Relaxed structures: ZnTiO3

In ZnTiO3, every Zn atom was replaced by Mg or Cd. Each began in the structure of ZnTiO3, and the atoms and the lattice relaxed within its symmetry.

CdTiO3 (R3c), relaxed in PBEsol (VASP):
{"group": "R3c", "cell": {"a": 5.346, "c": 13.626}, "sites": [["Cd", "6a", 0, 0, 0.2632], ["O", "18b", 0.0782, 0.3364, 0.5687], ["Ti", "6a", 0, 0, 0.0012]]}

CdTiO3 (R3c), held on the lattice of ZnTiO3, relaxed in PBEsol (VASP):
{"group": "R3c", "cell": {"a": 5.078, "c": 13.728}, "sites": [["Cd", "6a", 0, 0, 0.2615], ["O", "18b", 0.084, 0.3402, 0.5704], ["Ti", "6a", 0, 0, 0.4979]]}
